Crystal record: Ti2FeN (R-3m)

Ti2FeN was derived from Ti2GaN (R-3m) by replacing Ga by Fe.

r2SCAN: meta-GGA DFT (our DFT code), gave the structure
HSE06: hybrid DFT (our DFT code), relaxed for itself
PBEsol: plane-wave DFT (our DFT code), relaxed for itself

Computing times, on virtual CPUs of a shared AMD EPYC server
Method | k-points | One run
r2SCAN (our DFT code) | 13×13×13 | 96 s on 1 CPU
PBEsol (our DFT code) | 13×13×13 | 73 s on 1 CPU
r2SCAN+rVV10 (our DFT code) | 13×13×13 | 59 s on 1 CPU
HSE06 (our DFT code) | 11×11×11 | 48 s on 8 CPUs
RPA@PBEsol (VASP) | n/a | not given
One run is the wall time to compute the 4-atom cell from scratch, at fixed geometry with those k-points, plus any analysis of its bands, orbitals and charges, which differs between methods. The RPA's time for a cell covers about twenty starts of its program, on the primitive cell and several k-meshes, which count as one run.

r2SCAN tends to overstate a metal's moments. HSE06 tends to make a metal's bands too wide and its moments too large, so a GGA is often nearer to measurement. The density of states is a broadened average over interpolated bands, and can be 20% or more from the value at the Fermi level itself. Bulk Ti2FeN was computed with parallel spins. At its relaxed geometry under PBEsol, one antiparallel start ends within 15 meV per magnetic atom, so the true order is left open. That test may not hold for r2SCAN, which finds much larger moments.

data_Ti2FeN
_symmetry_space_group_name_H-M 'R-3m'
_symmetry_Int_Tables_number 166
_cell_length_a 2.928
_cell_length_b 2.928
_cell_length_c 19.515
_cell_angle_alpha 90
_cell_angle_beta 90
_cell_angle_gamma 120
loop_
_atom_site_label
_atom_site_fract_x
_atom_site_fract_y
_atom_site_fract_z
N1 0 0 0.5
Ti1 0 0 0.2292
Fe1 0 0 0

Property | r2SCAN | HSE06 | PBEsol
Formation energy (eV/atom) | −0.962 | −0.948 | −0.999
Spin moment per atom (μB) | 0.32 | 0.33 | 0.16
Volume per atom (Å³) | 12.07 | 12.33 | 11.34
Bulk modulus (GPa) | n/a | n/a | 190
Density of states at E_F (states/eV per atom) | 0.54 | 0.42 | 0.56

It has no band gap in r2SCAN, and the states at the Fermi level are mainly Ti d and Fe d. It has none in HSE06 either. Local-orbital LDA in the program SIESTA disagrees on the formation energy, giving −1.279 eV/atom.

A sample of this composition has been made, with a cell that fits P63/mmc (Li et al., 2021).

At 0 K, r2SCAN finds almost no stiffness against one strain, though PBEsol finds no imaginary vibration at the zone centre. The RPA's numerical error is about 5 meV per atom in a crystal with a clear gap and 15 in one without (40 in a magnetic metal), or at times three times that, so it doesn't resolve smaller differences. Its formation energies count from magnetic elements whose own energies can be 0.1 to 0.2 eV per atom off. In RPA@PBEsol (VASP), at the r2SCAN geometry and so with some strain energy, this crystal's formation energy from the elements is −0.879 eV/atom.